Relaxed structures: Ba2Pd4As3Sb

In Ba2Pd4As3Sb, every Ba atom was replaced by Ca, Sr or La. Each began in the structure of Ba2Pd4As3Sb, and the atoms and the lattice relaxed within its symmetry.

Ba2Pd4As3Sb (P-4m2), relaxed in r2SCAN (our DFT code):
{"group": "P-4m2", "cell": {"a": 4.589, "c": 10.431}, "sites": [["As", "1d", 0, 0, 0.5], ["As", "2g", 0, 0.5, 0.8792], ["Ba", "2g", 0, 0.5, 0.2413], ["Pd", "1a", 0, 0, 0], ["Pd", "1b", 0.5, 0.5, 0], ["Pd", "2g", 0, 0.5, 0.6293], ["Sb", "1c", 0.5, 0.5, 0.5]]}

Ba2Pd4As3Sb (P-4m2), relaxed in PBEsol (our DFT code):
{"group": "P-4m2", "cell": {"a": 4.522, "c": 10.362}, "sites": [["As", "1d", 0, 0, 0.5], ["As", "2g", 0, 0.5, 0.8781], ["Ba", "2g", 0, 0.5, 0.2415], ["Pd", "1a", 0, 0, 0], ["Pd", "1b", 0.5, 0.5, 0], ["Pd", "2g", 0, 0.5, 0.6319], ["Sb", "1c", 0.5, 0.5, 0.5]]}

Ba2Pd4As3Sb (P-4m2), relaxed in N12 (VASP):
{"group": "P-4m2", "cell": {"a": 4.509, "c": 10.36}, "sites": [["As", "1d", 0, 0, 0.5], ["As", "2g", 0, 0.5, 0.879], ["Ba", "2g", 0, 0.5, 0.2417], ["Pd", "1a", 0, 0, 0], ["Pd", "1b", 0.5, 0.5, 0], ["Pd", "2g", 0, 0.5, 0.6336], ["Sb", "1c", 0.5, 0.5, 0.5]]}

Ba2Pd4As3Sb (P-4m2), relaxed in r2SCAN+SOC (our DFT code):
{"group": "P-4m2", "cell": {"a": 4.586, "c": 10.441}, "sites": [["As", "1d", 0, 0, 0.5], ["As", "2g", 0, 0.5, 0.879], ["Ba", "2g", 0, 0.5, 0.2413], ["Pd", "1a", 0, 0, 0], ["Pd", "1b", 0.5, 0.5, 0], ["Pd", "2g", 0, 0.5, 0.6294], ["Sb", "1c", 0.5, 0.5, 0.5]]}

Ca2Pd4As3Sb (P-4m2), relaxed in PBEsol (our DFT code):
{"group": "P-4m2", "cell": {"a": 4.261, "c": 10.694}, "sites": [["As", "1d", 0, 0, 0.5], ["As", "2g", 0, 0.5, 0.8704], ["Ca", "2g", 0, 0.5, 0.2314], ["Pd", "1a", 0, 0, 0], ["Pd", "1b", 0.5, 0.5, 0], ["Pd", "2g", 0, 0.5, 0.6446], ["Sb", "1c", 0.5, 0.5, 0.5]]}

Ca2Pd4As3Sb (P-4m2), relaxed in N12 (VASP):
{"group": "P-4m2", "cell": {"a": 4.214, "c": 10.808}, "sites": [["As", "1d", 0, 0, 0.5], ["As", "2g", 0, 0.5, 0.8698], ["Ca", "2g", 0, 0.5, 0.2292], ["Pd", "1a", 0, 0, 0], ["Pd", "1b", 0.5, 0.5, 0], ["Pd", "2g", 0, 0.5, 0.6471], ["Sb", "1c", 0.5, 0.5, 0.5]]}

Ca2Pd4As3Sb (P-4m2), relaxed in r2SCAN+SOC (our DFT code):
{"group": "P-4m2", "cell": {"a": 4.305, "c": 10.728}, "sites": [["As", "1d", 0, 0, 0.5], ["As", "2g", 0, 0.5, 0.87], ["Ca", "2g", 0, 0.5, 0.2316], ["Pd", "1a", 0, 0, 0], ["Pd", "1b", 0.5, 0.5, 0], ["Pd", "2g", 0, 0.5, 0.6435], ["Sb", "1c", 0.5, 0.5, 0.5]]}

Sr2Pd4As3Sb (P-4m2), relaxed in N12 (VASP):
{"group": "P-4m2", "cell": {"a": 4.41, "c": 10.326}, "sites": [["As", "1d", 0, 0, 0.5], ["As", "2g", 0, 0.5, 0.8762], ["Pd", "1a", 0, 0, 0], ["Pd", "1b", 0.5, 0.5, 0], ["Pd", "2g", 0, 0.5, 0.6388], ["Sb", "1c", 0.5, 0.5, 0.5], ["Sr", "2g", 0, 0.5, 0.239]]}

Sr2Pd4As3Sb (P-4m2), relaxed in r2SCAN+SOC (our DFT code):
{"group": "P-4m2", "cell": {"a": 4.48, "c": 10.376}, "sites": [["As", "1d", 0, 0, 0.5], ["As", "2g", 0, 0.5, 0.8753], ["Pd", "1a", 0, 0, 0], ["Pd", "1b", 0.5, 0.5, 0], ["Pd", "2g", 0, 0.5, 0.6353], ["Sb", "1c", 0.5, 0.5, 0.5], ["Sr", "2g", 0, 0.5, 0.239]]}

La2Pd4As3Sb (P-4m2), relaxed in PBEsol (our DFT code):
{"group": "P-4m2", "cell": {"a": 4.396, "c": 10.302}, "sites": [["As", "1d", 0, 0, 0.5], ["As", "2g", 0, 0.5, 0.8731], ["La", "2g", 0, 0.5, 0.2364], ["Pd", "1a", 0, 0, 0], ["Pd", "1b", 0.5, 0.5, 0], ["Pd", "2g", 0, 0.5, 0.6365], ["Sb", "1c", 0.5, 0.5, 0.5]]}

La2Pd4As3Sb (P-4m2), relaxed in N12 (VASP):
{"group": "P-4m2", "cell": {"a": 4.352, "c": 10.38}, "sites": [["As", "1d", 0, 0, 0.5], ["As", "2g", 0, 0.5, 0.8727], ["La", "2g", 0, 0.5, 0.2373], ["Pd", "1a", 0, 0, 0], ["Pd", "1b", 0.5, 0.5, 0], ["Pd", "2g", 0, 0.5, 0.6385], ["Sb", "1c", 0.5, 0.5, 0.5]]}

La2Pd4As3Sb (P-4m2), relaxed in r2SCAN+SOC (our DFT code):
{"group": "P-4m2", "cell": {"a": 4.465, "c": 10.297}, "sites": [["As", "1d", 0, 0, 0.5], ["As", "2g", 0, 0.5, 0.8726], ["La", "2g", 0, 0.5, 0.2359], ["Pd", "1a", 0, 0, 0], ["Pd", "1b", 0.5, 0.5, 0], ["Pd", "2g", 0, 0.5, 0.6335], ["Sb", "1c", 0.5, 0.5, 0.5]]}

Ca2Pd4As3Sb (P-4m2), held on the lattice of Ba2Pd4As3Sb, relaxed in r2SCAN (our DFT code):
{"group": "P-4m2", "cell": {"a": 4.588, "c": 10.435}, "sites": [["As", "1d", 0, 0, 0.5], ["As", "2g", 0, 0.5, 0.8764], ["Ca", "2g", 0, 0.5, 0.2308], ["Pd", "1a", 0, 0, 0], ["Pd", "1b", 0.5, 0.5, 0], ["Pd", "2g", 0, 0.5, 0.6347], ["Sb", "1c", 0.5, 0.5, 0.5]]}

Ca2Pd4As3Sb (P-4m2), held on the lattice of Ba2Pd4As3Sb, relaxed in PBEsol (our DFT code):
{"group": "P-4m2", "cell": {"a": 4.523, "c": 10.356}, "sites": [["As", "1d", 0, 0, 0.5], ["As", "2g", 0, 0.5, 0.8769], ["Ca", "2g", 0, 0.5, 0.2316], ["Pd", "1a", 0, 0, 0], ["Pd", "1b", 0.5, 0.5, 0], ["Pd", "2g", 0, 0.5, 0.6371], ["Sb", "1c", 0.5, 0.5, 0.5]]}

Ca2Pd4As3Sb (P-4m2), held on the lattice of Ba2Pd4As3Sb, relaxed in N12 (VASP):
{"group": "P-4m2", "cell": {"a": 4.508, "c": 10.363}, "sites": [["As", "1d", 0, 0, 0.5], ["As", "2g", 0, 0.5, 0.8775], ["Ca", "2g", 0, 0.5, 0.2304], ["Pd", "1a", 0, 0, 0], ["Pd", "1b", 0.5, 0.5, 0], ["Pd", "2g", 0, 0.5, 0.639], ["Sb", "1c", 0.5, 0.5, 0.5]]}

Ca2Pd4As3Sb (P-4m2), held on the lattice of Ba2Pd4As3Sb, relaxed in r2SCAN+SOC (our DFT code):
{"group": "P-4m2", "cell": {"a": 4.586, "c": 10.441}, "sites": [["As", "1d", 0, 0, 0.5], ["As", "2g", 0, 0.5, 0.8763], ["Ca", "2g", 0, 0.5, 0.2308], ["Pd", "1a", 0, 0, 0], ["Pd", "1b", 0.5, 0.5, 0], ["Pd", "2g", 0, 0.5, 0.6347], ["Sb", "1c", 0.5, 0.5, 0.5]]}
